Relaxed structures: CaLa2SnN

In CaLa2SnN, every Sn atom was replaced by Si, Ge or Pt. Each began in the structure of CaLa2SnN, and the atoms and the lattice relaxed within its symmetry.

CaLa2SnN (P4/mmm), relaxed in TM (VASP):
{"group": "P4/mmm", "cell": {"a": 5.065, "c": 4.92}, "sites": [["Ca", "1a", 0, 0, 0], ["La", "2e", 0, 0.5, 0.5], ["N", "1b", 0, 0, 0.5], ["Sn", "1c", 0.5, 0.5, 0]]}

CaLa2SnN (P4/mmm), relaxed in HISS (our DFT code):
{"group": "P4/mmm", "cell": {"a": 5.092, "c": 4.93}, "sites": [["Ca", "1a", 0, 0, 0], ["La", "2e", 0, 0.5, 0.5], ["N", "1b", 0, 0, 0.5], ["Sn", "1c", 0.5, 0.5, 0]]}

CaLa2SnN (P4/mmm), relaxed in HSE06 (our DFT code):
{"group": "P4/mmm", "cell": {"a": 5.089, "c": 4.938}, "sites": [["Ca", "1a", 0, 0, 0], ["La", "2e", 0, 0.5, 0.5], ["N", "1b", 0, 0, 0.5], ["Sn", "1c", 0.5, 0.5, 0]]}

CaLa2SiN (P4/mmm), unstable to distortion according to a learned potential, relaxed in PBEsol (our DFT code):
{"group": "P4/mmm", "cell": {"a": 4.96, "c": 4.736}, "sites": [["Ca", "1a", 0, 0, 0], ["La", "2e", 0, 0.5, 0.5], ["N", "1b", 0, 0, 0.5], ["Si", "1c", 0.5, 0.5, 0]]}

CaLa2SiN (P4/mmm), unstable to distortion according to a learned potential, relaxed in TM (VASP):
{"group": "P4/mmm", "cell": {"a": 4.988, "c": 4.772}, "sites": [["Ca", "1a", 0, 0, 0], ["La", "2e", 0, 0.5, 0.5], ["N", "1b", 0, 0, 0.5], ["Si", "1c", 0.5, 0.5, 0]]}

CaLa2SiN (P4/mmm), unstable to distortion according to a learned potential, relaxed in HISS (our DFT code):
{"group": "P4/mmm", "cell": {"a": 5.015, "c": 4.776}, "sites": [["Ca", "1a", 0, 0, 0], ["La", "2e", 0, 0.5, 0.5], ["N", "1b", 0, 0, 0.5], ["Si", "1c", 0.5, 0.5, 0]]}

CaLa2SiN (P4/mmm), unstable to distortion according to a learned potential, relaxed in HSE06 (our DFT code):
{"group": "P4/mmm", "cell": {"a": 5.013, "c": 4.782}, "sites": [["Ca", "1a", 0, 0, 0], ["La", "2e", 0, 0.5, 0.5], ["N", "1b", 0, 0, 0.5], ["Si", "1c", 0.5, 0.5, 0]]}

CaLa2GeN (P4/mmm), unstable to distortion according to a learned potential, relaxed in PBEsol (our DFT code):
{"group": "P4/mmm", "cell": {"a": 4.971, "c": 4.756}, "sites": [["Ca", "1a", 0, 0, 0], ["Ge", "1c", 0.5, 0.5, 0], ["La", "2e", 0, 0.5, 0.5], ["N", "1b", 0, 0, 0.5]]}

CaLa2GeN (P4/mmm), unstable to distortion according to a learned potential, relaxed in TM (VASP):
{"group": "P4/mmm", "cell": {"a": 4.998, "c": 4.794}, "sites": [["Ca", "1a", 0, 0, 0], ["Ge", "1c", 0.5, 0.5, 0], ["La", "2e", 0, 0.5, 0.5], ["N", "1b", 0, 0, 0.5]]}

CaLa2GeN (P4/mmm), unstable to distortion according to a learned potential, relaxed in HISS (our DFT code):
{"group": "P4/mmm", "cell": {"a": 5.027, "c": 4.795}, "sites": [["Ca", "1a", 0, 0, 0], ["Ge", "1c", 0.5, 0.5, 0], ["La", "2e", 0, 0.5, 0.5], ["N", "1b", 0, 0, 0.5]]}

CaLa2GeN (P4/mmm), unstable to distortion according to a learned potential, relaxed in HSE06 (our DFT code):
{"group": "P4/mmm", "cell": {"a": 5.025, "c": 4.803}, "sites": [["Ca", "1a", 0, 0, 0], ["Ge", "1c", 0.5, 0.5, 0], ["La", "2e", 0, 0.5, 0.5], ["N", "1b", 0, 0, 0.5]]}

CaLa2PtN (P4/mmm), unstable to distortion according to a learned potential, relaxed in r2SCAN (our DFT code):
{"group": "P4/mmm", "cell": {"a": 5.035, "c": 4.643}, "sites": [["Ca", "1a", 0, 0, 0], ["La", "2e", 0, 0.5, 0.5], ["N", "1b", 0, 0, 0.5], ["Pt", "1c", 0.5, 0.5, 0]]}

CaLa2PtN (P4/mmm), unstable to distortion according to a learned potential, relaxed in PBEsol (our DFT code):
{"group": "P4/mmm", "cell": {"a": 4.969, "c": 4.603}, "sites": [["Ca", "1a", 0, 0, 0], ["La", "2e", 0, 0.5, 0.5], ["N", "1b", 0, 0, 0.5], ["Pt", "1c", 0.5, 0.5, 0]]}

CaLa2PtN (P4/mmm), unstable to distortion according to a learned potential, relaxed in HISS (our DFT code):
{"group": "P4/mmm", "cell": {"a": 5.048, "c": 4.649}, "sites": [["Ca", "1a", 0, 0, 0], ["La", "2e", 0, 0.5, 0.5], ["N", "1b", 0, 0, 0.5], ["Pt", "1c", 0.5, 0.5, 0]]}

CaLa2PtN (P4/mmm), unstable to distortion according to a learned potential, relaxed in HSE06 (our DFT code):
{"group": "P4/mmm", "cell": {"a": 5.04, "c": 4.648}, "sites": [["Ca", "1a", 0, 0, 0], ["La", "2e", 0, 0.5, 0.5], ["N", "1b", 0, 0, 0.5], ["Pt", "1c", 0.5, 0.5, 0]]}

CaLa2GeN (P4/mmm), held on the lattice of CaLa2SnN, relaxed in r2SCAN (our DFT code):
{"group": "P4/mmm", "cell": {"a": 5.093, "c": 4.949}, "sites": [["Ca", "1a", 0, 0, 0], ["Ge", "1c", 0.5, 0.5, 0], ["La", "2e", 0, 0.5, 0.5], ["N", "1b", 0, 0, 0.5]]}

CaLa2GeN (P4/mmm), held on the lattice of CaLa2SnN, relaxed in PBEsol (our DFT code):
{"group": "P4/mmm", "cell": {"a": 5.034, "c": 4.885}, "sites": [["Ca", "1a", 0, 0, 0], ["Ge", "1c", 0.5, 0.5, 0], ["La", "2e", 0, 0.5, 0.5], ["N", "1b", 0, 0, 0.5]]}

CaLa2GeN (P4/mmm), held on the lattice of CaLa2SnN, relaxed in TM (VASP):
{"group": "P4/mmm", "cell": {"a": 5.065, "c": 4.921}, "sites": [["Ca", "1a", 0, 0, 0], ["Ge", "1c", 0.5, 0.5, 0], ["La", "2e", 0, 0.5, 0.5], ["N", "1b", 0, 0, 0.5]]}

CaLa2GeN (P4/mmm), held on the lattice of CaLa2SnN, relaxed in HISS (our DFT code):
{"group": "P4/mmm", "cell": {"a": 5.092, "c": 4.93}, "sites": [["Ca", "1a", 0, 0, 0], ["Ge", "1c", 0.5, 0.5, 0], ["La", "2e", 0, 0.5, 0.5], ["N", "1b", 0, 0, 0.5]]}

CaLa2GeN (P4/mmm), held on the lattice of CaLa2SnN, relaxed in HSE06 (our DFT code):
{"group": "P4/mmm", "cell": {"a": 5.089, "c": 4.938}, "sites": [["Ca", "1a", 0, 0, 0], ["Ge", "1c", 0.5, 0.5, 0], ["La", "2e", 0, 0.5, 0.5], ["N", "1b", 0, 0, 0.5]]}
